Relaxed structures: In8Se5S3

Shear strain was applied to In8Se5S3 between [1-100] and [11-20]. The strain is the decrease of the right angle between them, in hundredths of a radian. Only the atoms relaxed in the strained cells.

In8Se5S3 (P3m1), relaxed in PBE+D3(BJ) (GPAW):
{"group": "P3m1", "cell": {"a": 3.967, "c": 32.67}, "sites": [["In", "1a", 0, 0, 0.2061], ["In", "1a", 0, 0, 0.2913], ["In", "1a", 0, 0, 0.702], ["In", "1a", 0, 0, 0.7873], ["In", "1b", "1/3", "2/3", 0.0432], ["In", "1b", "1/3", "2/3", 0.462], ["In", "1b", "1/3", "2/3", 0.5473], ["In", "1b", "1/3", "2/3", 0.9581], ["S", "1b", "1/3", "2/3", 0.1715], ["S", "1b", "1/3", "2/3", 0.6676], ["S", "1c", "2/3", "1/3", 0.5816], ["Se", "1b", "1/3", "2/3", 0.3316], ["Se", "1b", "1/3", "2/3", 0.8275], ["Se", "1c", "2/3", "1/3", 0.0834], ["Se", "1c", "2/3", "1/3", 0.4216], ["Se", "1c", "2/3", "1/3", 0.9177]]}

In8Se5S3 (P3m1), +0.75% shear strain between [1-100] and [11-20], relaxed in PBE+D3(BJ) (GPAW):
16
Lattice="3.4429 1.9964 0 -3.428 1.9706 0 0 0 32.6685" pbc="T T T"
In -1.138 1.981 1.41
Se 1.153 1.997 2.724
S -1.138 1.978 5.603
In 0.015 3.96 6.733
In 0.015 3.956 9.518
Se -1.138 1.975 10.833
Se 1.153 1.997 13.775
In -1.138 1.981 15.095
In -1.138 1.983 17.88
S 1.153 1.998 19.002
S -1.138 1.977 21.808
In 0.015 3.959 22.934
In 0.015 3.957 25.719
Se -1.138 1.976 27.034
Se 1.153 1.997 29.98
In -1.138 1.981 31.3

In8Se5S3 (P3m1), +1.5% shear strain between [1-100] and [11-20], relaxed in PBE+D3(BJ) (GPAW):
16
Lattice="3.4504 2.0092 0 -3.4206 1.9577 0 0 0 32.6685" pbc="T T T"
In -1.13 1.979 1.41
Se 1.16 2.011 2.724
S -1.13 1.972 5.604
In 0.03 3.953 6.734
In 0.03 3.945 9.518
Se -1.13 1.967 10.832
Se 1.16 2.009 13.775
In -1.13 1.978 15.095
In -1.13 1.983 17.88
S 1.16 2.013 19.002
S -1.131 1.971 21.808
In 0.029 3.952 22.934
In 0.03 3.946 25.719
Se -1.13 1.968 27.034
Se 1.16 2.011 29.98
In -1.131 1.979 31.3

In8Se5S3 (P3m1), +2.25% shear strain between [1-100] and [11-20], relaxed in PBE+D3(BJ) (GPAW):
16
Lattice="3.4578 2.0221 0 -3.4132 1.9448 0 0 0 32.6685" pbc="T T T"
In -1.123 1.988 1.409
Se 1.167 2.035 2.724
S -1.122 1.954 5.604
In 0.046 3.933 6.733
In 0.045 3.925 9.519
Se -1.122 1.95 10.834
Se 1.167 2.033 13.776
In -1.124 1.986 15.096
In -1.124 1.993 17.881
S 1.166 2.037 19.003
S -1.122 1.954 21.807
In 0.045 3.933 22.933
In 0.046 3.926 25.718
Se -1.122 1.95 27.033
Se 1.167 2.034 29.979
In -1.123 1.988 31.299
